Relaxed structures: KCl

In KCl, a fraction x of the K atoms was replaced by Cs. Every composition used one cell of 8 atoms with 4 of these sites, and the atoms and the lattice relaxed.

CsK3Cl4 (Pm-3m), relaxed in PBEsol (VASP):
{"group": "Pm-3m", "cell": {"a": 6.476}, "sites": [["Cl", "1b", 0.5, 0.5, 0.5], ["Cl", "3d", 0, 0, 0.5], ["Cs", "1a", 0, 0, 0], ["K", "3c", 0, 0.5, 0.5]]}

CsKCl2 (P4/mmm), relaxed in PBEsol (VASP):
{"group": "P4/mmm", "cell": {"a": 4.702, "c": 6.646}, "sites": [["Cl", "1b", 0, 0, 0.5], ["Cl", "1c", 0.5, 0.5, 0], ["Cs", "1a", 0, 0, 0], ["K", "1d", 0.5, 0.5, 0.5]]}

Cs3KCl4 (Pm-3m), relaxed in PBEsol (VASP):
{"group": "Pm-3m", "cell": {"a": 6.787}, "sites": [["Cl", "1a", 0, 0, 0], ["Cl", "3c", 0, 0.5, 0.5], ["Cs", "3d", 0, 0, 0.5], ["K", "1b", 0.5, 0.5, 0.5]]}
